Relaxed structures: Ta2Ru

In Ta2Ru, one Ta atom in 24 (next to 5 Ru and 3 Ta) was replaced by Ti, Nb or Hf. All runs used one cell of 36 atoms, in which the atoms and the lattice relaxed.

Ti substituting for Ta (next to 5 Ru and 3 Ta) in Ta2Ru (P-3m1), 1 in 24, relaxed in r2SCAN:
{"group": "P31m", "cell": {"a": 7.831, "c": 11.021}, "sites": [["Ru", "1a", 0, 0, 0.1686], ["Ru", "1a", 0, 0, 0.67], ["Ru", "2b", "1/3", "2/3", 0.1694], ["Ru", "2b", "1/3", "2/3", 0.6694], ["Ru", "3c", 0, 0.6666, 0.3305], ["Ru", "3c", 0, 0.6677, 0.831], ["Ta", "1a", 0, 0, 0.4158], ["Ta", "2b", "1/3", "2/3", 0.4162], ["Ta", "2b", "1/3", "2/3", 0.9165], ["Ta", "3c", 0, 0.3327, 0.7507], ["Ta", "3c", 0, 0.3327, 0.9998], ["Ta", "3c", 0, 0.3335, 0.2493], ["Ta", "3c", 0, 0.3335, 0.5], ["Ta", "3c", 0, 0.6672, 0.5847], ["Ta", "3c", 0, 0.6676, 0.0831], ["Ti", "1a", 0, 0, 0.9151]]}

Ti substituting for Ta (next to 5 Ru and 3 Ta) in Ta2Ru (P-3m1), 1 in 24, relaxed in PBEsol:
{"group": "P31m", "cell": {"a": 7.786, "c": 10.957}, "sites": [["Ru", "1a", 0, 0, 0.168], ["Ru", "1a", 0, 0, 0.6701], ["Ru", "2b", "1/3", "2/3", 0.169], ["Ru", "2b", "1/3", "2/3", 0.669], ["Ru", "3c", 0, 0.6665, 0.3309], ["Ru", "3c", 0, 0.6679, 0.8314], ["Ta", "1a", 0, 0, 0.4159], ["Ta", "2b", "1/3", "2/3", 0.4162], ["Ta", "2b", "1/3", "2/3", 0.9164], ["Ta", "3c", 0, 0.3324, 0.9997], ["Ta", "3c", 0, 0.3327, 0.7507], ["Ta", "3c", 0, 0.3333, 0.2494], ["Ta", "3c", 0, 0.3335, 0.5], ["Ta", "3c", 0, 0.6672, 0.5847], ["Ta", "3c", 0, 0.6674, 0.083], ["Ti", "1a", 0, 0, 0.9154]]}

Ti substituting for Ta (next to 5 Ru and 3 Ta) in Ta2Ru (P-3m1), 1 in 24, relaxed in HSE06:
{"group": "P31m", "cell": {"a": 7.817, "c": 11.008}, "sites": [["Ru", "1a", 0, 0, 0.1695], ["Ru", "1a", 0, 0, 0.6707], ["Ru", "2b", "1/3", "2/3", 0.1701], ["Ru", "2b", "1/3", "2/3", 0.6702], ["Ru", "3c", 0, 0.6667, 0.3298], ["Ru", "3c", 0, 0.6679, 0.8302], ["Ta", "1a", 0, 0, 0.4157], ["Ta", "2b", "1/3", "2/3", 0.4161], ["Ta", "2b", "1/3", "2/3", 0.9165], ["Ta", "3c", 0, 0.3325, 0.7508], ["Ta", "3c", 0, 0.3328, 0.9999], ["Ta", "3c", 0, 0.3335, 0.5], ["Ta", "3c", 0, 0.3336, 0.2492], ["Ta", "3c", 0, 0.6671, 0.5848], ["Ta", "3c", 0, 0.6677, 0.0831], ["Ti", "1a", 0, 0, 0.9147]]}

Nb substituting for Ta (next to 5 Ru and 3 Ta) in Ta2Ru (P-3m1), 1 in 24, relaxed in r2SCAN:
{"group": "P31m", "cell": {"a": 7.837, "c": 11.042}, "sites": [["Nb", "1a", 0, 0, 0.0829], ["Ru", "1a", 0, 0, 0.3309], ["Ru", "1a", 0, 0, 0.8295], ["Ru", "2b", "1/3", "2/3", 0.3308], ["Ru", "2b", "1/3", "2/3", 0.8306], ["Ru", "3c", 0, 0.3337, 0.6694], ["Ru", "3c", 0, 0.3347, 0.1697], ["Ta", "1a", 0, 0, 0.5838], ["Ta", "2b", "1/3", "2/3", 0.0841], ["Ta", "2b", "1/3", "2/3", 0.584], ["Ta", "3c", 0, 0.3331, 0.416], ["Ta", "3c", 0, 0.3346, 0.9158], ["Ta", "3c", 0, 0.6666, 0.2503], ["Ta", "3c", 0, 0.6667, 0.5001], ["Ta", "3c", 0, 0.6674, 0.7499], ["Ta", "3c", 0, 0.6678, 0.0001]]}

Nb substituting for Ta (next to 5 Ru and 3 Ta) in Ta2Ru (P-3m1), 1 in 24, relaxed in PBEsol:
{"group": "P31m", "cell": {"a": 7.794, "c": 10.98}, "sites": [["Nb", "1a", 0, 0, 0.917], ["Ru", "1a", 0, 0, 0.17], ["Ru", "1a", 0, 0, 0.6689], ["Ru", "2b", "1/3", "2/3", 0.169], ["Ru", "2b", "1/3", "2/3", 0.6689], ["Ru", "3c", 0, 0.3337, 0.3309], ["Ru", "3c", 0, 0.3346, 0.8307], ["Ta", "1a", 0, 0, 0.4162], ["Ta", "2b", "1/3", "2/3", 0.416], ["Ta", "2b", "1/3", "2/3", 0.9159], ["Ta", "3c", 0, 0.3331, 0.5841], ["Ta", "3c", 0, 0.3345, 0.0841], ["Ta", "3c", 0, 0.6667, 0.4999], ["Ta", "3c", 0, 0.6667, 0.7498], ["Ta", "3c", 0, 0.6673, 0.25], ["Ta", "3c", 0, 0.6679, 0.9999]]}

Nb substituting for Ta (next to 5 Ru and 3 Ta) in Ta2Ru (P-3m1), 1 in 24, relaxed in HSE06:
{"group": "P31m", "cell": {"a": 7.823, "c": 11.022}, "sites": [["Nb", "1a", 0, 0, 0.0829], ["Ru", "1a", 0, 0, 0.33], ["Ru", "1a", 0, 0, 0.8292], ["Ru", "2b", "1/3", "2/3", 0.3301], ["Ru", "2b", "1/3", "2/3", 0.8301], ["Ru", "3c", 0, 0.3337, 0.6701], ["Ru", "3c", 0, 0.3345, 0.1702], ["Ta", "1a", 0, 0, 0.5838], ["Ta", "2b", "1/3", "2/3", 0.0842], ["Ta", "2b", "1/3", "2/3", 0.5841], ["Ta", "3c", 0, 0.3332, 0.4159], ["Ta", "3c", 0, 0.3345, 0.9158], ["Ta", "3c", 0, 0.6667, 0.5001], ["Ta", "3c", 0, 0.6667, 0.2502], ["Ta", "3c", 0, 0.6674, 0.75], ["Ta", "3c", 0, 0.6681, 0.0001]]}

Hf substituting for Ta (next to 5 Ru and 3 Ta) in Ta2Ru (P-3m1), 1 in 24, relaxed in r2SCAN:
{"group": "P31m", "cell": {"a": 7.852, "c": 11.042}, "sites": [["Hf", "1a", 0, 0, 0.0862], ["Ru", "1a", 0, 0, 0.3339], ["Ru", "1a", 0, 0, 0.8291], ["Ru", "2b", "1/3", "2/3", 0.3312], ["Ru", "2b", "1/3", "2/3", 0.8294], ["Ru", "3c", 0, 0.3333, 0.6689], ["Ru", "3c", 0, 0.3346, 0.1704], ["Ta", "1a", 0, 0, 0.5845], ["Ta", "2b", "1/3", "2/3", 0.0831], ["Ta", "2b", "1/3", "2/3", 0.5838], ["Ta", "3c", 0, 0.3325, 0.4162], ["Ta", "3c", 0, 0.3333, 0.9155], ["Ta", "3c", 0, 0.6629, 0.9989], ["Ta", "3c", 0, 0.6646, 0.2504], ["Ta", "3c", 0, 0.6661, 0.5004], ["Ta", "3c", 0, 0.6662, 0.75]]}

Hf substituting for Ta (next to 5 Ru and 3 Ta) in Ta2Ru (P-3m1), 1 in 24, relaxed in PBEsol:
{"group": "P31m", "cell": {"a": 7.808, "c": 10.978}, "sites": [["Hf", "1a", 0, 0, 0.0861], ["Ru", "1a", 0, 0, 0.3339], ["Ru", "1a", 0, 0, 0.8295], ["Ru", "2b", "1/3", "2/3", 0.3316], ["Ru", "2b", "1/3", "2/3", 0.8299], ["Ru", "3c", 0, 0.3334, 0.6686], ["Ru", "3c", 0, 0.3346, 0.1699], ["Ta", "1a", 0, 0, 0.5844], ["Ta", "2b", "1/3", "2/3", 0.0831], ["Ta", "2b", "1/3", "2/3", 0.5837], ["Ta", "3c", 0, 0.3326, 0.4162], ["Ta", "3c", 0, 0.3333, 0.9156], ["Ta", "3c", 0, 0.6632, 0.999], ["Ta", "3c", 0, 0.6647, 0.2504], ["Ta", "3c", 0, 0.6662, 0.5003], ["Ta", "3c", 0, 0.6663, 0.75]]}

Hf substituting for Ta (next to 5 Ru and 3 Ta) in Ta2Ru (P-3m1), 1 in 24, relaxed in HSE06:
{"group": "P31m", "cell": {"a": 7.839, "c": 11.032}, "sites": [["Hf", "1a", 0, 0, 0.0862], ["Ru", "1a", 0, 0, 0.3334], ["Ru", "1a", 0, 0, 0.8281], ["Ru", "2b", "1/3", "2/3", 0.3305], ["Ru", "2b", "1/3", "2/3", 0.8286], ["Ru", "3c", 0, 0.3333, 0.6695], ["Ru", "3c", 0, 0.3347, 0.1712], ["Ta", "1a", 0, 0, 0.5846], ["Ta", "2b", "1/3", "2/3", 0.0832], ["Ta", "2b", "1/3", "2/3", 0.5838], ["Ta", "3c", 0, 0.3325, 0.4162], ["Ta", "3c", 0, 0.3334, 0.9153], ["Ta", "3c", 0, 0.6625, 0.9988], ["Ta", "3c", 0, 0.6647, 0.2503], ["Ta", "3c", 0, 0.6661, 0.5004], ["Ta", "3c", 0, 0.6662, 0.75]]}
